Relaxed structures: Nb2SSe2Te

Biaxial strain was applied to Nb2SSe2Te in the (0001) plane. Positive strain is tensile. Indices refer to the conventional cell of the ordered crystal (P3m1). The atoms and the rest of the lattice relaxed, so that the only stress is the imposed one.

Nb2SSe2Te (P3m1), relaxed in PBE+D3(BJ) (GPAW):
{"group": "P3m1", "cell": {"a": 3.44, "c": 12.606}, "sites": [["Nb", "1b", "1/3", "2/3", 0.7418], ["Nb", "1c", "2/3", "1/3", 0.2726], ["S", "1b", "1/3", "2/3", 0.3856], ["Se", "1c", "2/3", "1/3", 0.6095], ["Se", "1c", "2/3", "1/3", 0.8747], ["Te", "1b", "1/3", "2/3", 0.1158]]}

Nb2SSe2Te (P3m1), -0.5% biaxial strain in the (0001) plane, relaxed in PBE+D3(BJ) (GPAW):
{"group": "P3m1", "cell": {"a": 3.423, "c": 12.638}, "sites": [["Nb", "1b", "1/3", "2/3", 0.7422], ["Nb", "1c", "2/3", "1/3", 0.2721], ["S", "1b", "1/3", "2/3", 0.3856], ["Se", "1c", "2/3", "1/3", 0.6097], ["Se", "1c", "2/3", "1/3", 0.8751], ["Te", "1b", "1/3", "2/3", 0.1153]]}

Nb2SSe2Te (P3m1), +0.5% biaxial strain in the (0001) plane, relaxed in PBE+D3(BJ) (GPAW):
{"group": "P3m1", "cell": {"a": 3.457, "c": 12.578}, "sites": [["Nb", "1b", "1/3", "2/3", 0.7415], ["Nb", "1c", "2/3", "1/3", 0.273], ["S", "1b", "1/3", "2/3", 0.3855], ["Se", "1c", "2/3", "1/3", 0.6095], ["Se", "1c", "2/3", "1/3", 0.8743], ["Te", "1b", "1/3", "2/3", 0.1163]]}

Nb2SSe2Te (P3m1), +1% biaxial strain in the (0001) plane, relaxed in PBE+D3(BJ) (GPAW):
{"group": "P3m1", "cell": {"a": 3.475, "c": 12.548}, "sites": [["Nb", "1b", "1/3", "2/3", 0.7411], ["Nb", "1c", "2/3", "1/3", 0.2734], ["S", "1b", "1/3", "2/3", 0.3854], ["Se", "1c", "2/3", "1/3", 0.6095], ["Se", "1c", "2/3", "1/3", 0.8739], ["Te", "1b", "1/3", "2/3", 0.1167]]}

Nb2SSe2Te (P3m1), +1% biaxial strain in the (0001) plane, other dimensions held, relaxed in PBE+D3(BJ) (GPAW):
{"group": "P3m1", "cell": {"a": 3.475, "c": 12.606}, "sites": [["Nb", "1b", "1/3", "2/3", 0.7413], ["Nb", "1c", "2/3", "1/3", 0.2732], ["S", "1b", "1/3", "2/3", 0.3848], ["Se", "1c", "2/3", "1/3", 0.6101], ["Se", "1c", "2/3", "1/3", 0.8735], ["Te", "1b", "1/3", "2/3", 0.1171]]}
